Relaxed structures: ZrAuIn

One point defect at a time was put into ZrAuIn: In vacancy; Zr-on-Au antisite. The perfect cell has 36 atoms. Its lattice was held, and the atoms relaxed.

ZrAuIn (P63/mmc), relaxed in PBEsol:
{"group": "P6_3/mmc", "cell": {"a": 4.779, "c": 6.055}, "sites": [["Au", "2d", "1/3", "2/3", 0.75], ["In", "2a", 0, 0, 0], ["Zr", "2c", "1/3", "2/3", 0.25]]}

ZrAuIn (P63/mmc), relaxed in r2SCAN+SOC:
{"group": "P6_3/mmc", "cell": {"a": 4.81, "c": 6.095}, "sites": [["Au", "2d", "1/3", "2/3", 0.75], ["In", "2a", 0, 0, 0], ["Zr", "2c", "1/3", "2/3", 0.25]]}

A neutral In vacancy in ZrAuIn (P63/mmc), 36-atom cell, relaxed in r2SCAN:
{"group": "P-31m", "cell": {"a": 8.342, "c": 12.214}, "sites": [["Au", "6k", 0, 0.3325, 0.8738], ["Au", "6k", 0, 0.3325, 0.3762], ["In", "1b", 0, 0, 0.5], ["In", "2c", "1/3", "2/3", 0], ["In", "2d", "1/3", "2/3", 0.5], ["In", "2e", 0, 0, 0.2305], ["In", "4h", "1/3", "2/3", 0.2478], ["Zr", "6k", 0, 0.3309, 0.1198], ["Zr", "6k", 0, 0.3318, 0.6266]]}

A neutral In vacancy in ZrAuIn (P63/mmc), 36-atom cell, relaxed in PBEsol:
{"group": "P-31m", "cell": {"a": 8.277, "c": 12.109}, "sites": [["Au", "6k", 0, 0.3324, 0.874], ["Au", "6k", 0, 0.3328, 0.3756], ["In", "1b", 0, 0, 0.5], ["In", "2c", "1/3", "2/3", 0], ["In", "2d", "1/3", "2/3", 0.5], ["In", "2e", 0, 0, 0.2305], ["In", "4h", "1/3", "2/3", 0.248], ["Zr", "6k", 0, 0.3314, 0.1201], ["Zr", "6k", 0, 0.3316, 0.6263]]}

A neutral In vacancy in ZrAuIn (P63/mmc), 36-atom cell, relaxed in r2SCAN+SOC:
{"group": "P-31m", "cell": {"a": 8.332, "c": 12.189}, "sites": [["Au", "6k", 0, 0.3324, 0.3764], ["Au", "6k", 0, 0.3332, 0.8736], ["In", "1b", 0, 0, 0.5], ["In", "2c", "1/3", "2/3", 0], ["In", "2d", "1/3", "2/3", 0.5], ["In", "2e", 0, 0, 0.2307], ["In", "4h", "1/3", "2/3", 0.2477], ["Zr", "6k", 0, 0.3301, 0.1194], ["Zr", "6k", 0, 0.332, 0.6267]]}

A neutral Zr-on-Au antisite in ZrAuIn (P63/mmc), 36-atom cell, relaxed in r2SCAN:
{"group": "P-62m", "cell": {"a": 8.342, "c": 12.214}, "sites": [["Au", "1b", 0, 0, 0.5], ["Au", "2c", "1/3", "2/3", 0], ["Au", "2d", "1/3", "2/3", 0.5], ["Au", "6i", 0, 0.3343, 0.2562], ["In", "6i", 0, 0.663, 0.3743], ["In", "6i", 0, 0.6792, 0.1223], ["Zr", "1a", 0, 0, 0], ["Zr", "2e", 0, 0, 0.2546], ["Zr", "3f", 0, 0.3532, 0], ["Zr", "3g", 0, 0.3323, 0.5], ["Zr", "4h", "1/3", "2/3", 0.2475]]}

A neutral Zr-on-Au antisite in ZrAuIn (P63/mmc), 36-atom cell, relaxed in PBEsol:
{"group": "P-62m", "cell": {"a": 8.277, "c": 12.109}, "sites": [["Au", "1a", 0, 0, 0], ["Au", "2c", "1/3", "2/3", 0], ["Au", "2d", "1/3", "2/3", 0.5], ["Au", "6i", 0, 0.6661, 0.2452], ["In", "6i", 0, 0.3228, 0.3773], ["In", "6i", 0, 0.3364, 0.1256], ["Zr", "1b", 0, 0, 0.5], ["Zr", "2e", 0, 0, 0.246], ["Zr", "3f", 0, 0.6673, 0], ["Zr", "3g", 0, 0.6494, 0.5], ["Zr", "4h", "1/3", "2/3", 0.2517]]}

A neutral Zr-on-Au antisite in ZrAuIn (P63/mmc), 36-atom cell, relaxed in r2SCAN+SOC:
{"group": "P-62m", "cell": {"a": 8.332, "c": 12.189}, "sites": [["Au", "1a", 0, 0, 0], ["Au", "2c", "1/3", "2/3", 0], ["Au", "2d", "1/3", "2/3", 0.5], ["Au", "6i", 0, 0.6657, 0.2439], ["In", "6i", 0, 0.3207, 0.3777], ["In", "6i", 0, 0.3373, 0.1257], ["Zr", "1b", 0, 0, 0.5], ["Zr", "2e", 0, 0, 0.2447], ["Zr", "3f", 0, 0.6677, 0], ["Zr", "3g", 0, 0.6467, 0.5], ["Zr", "4h", "1/3", "2/3", 0.2525]]}
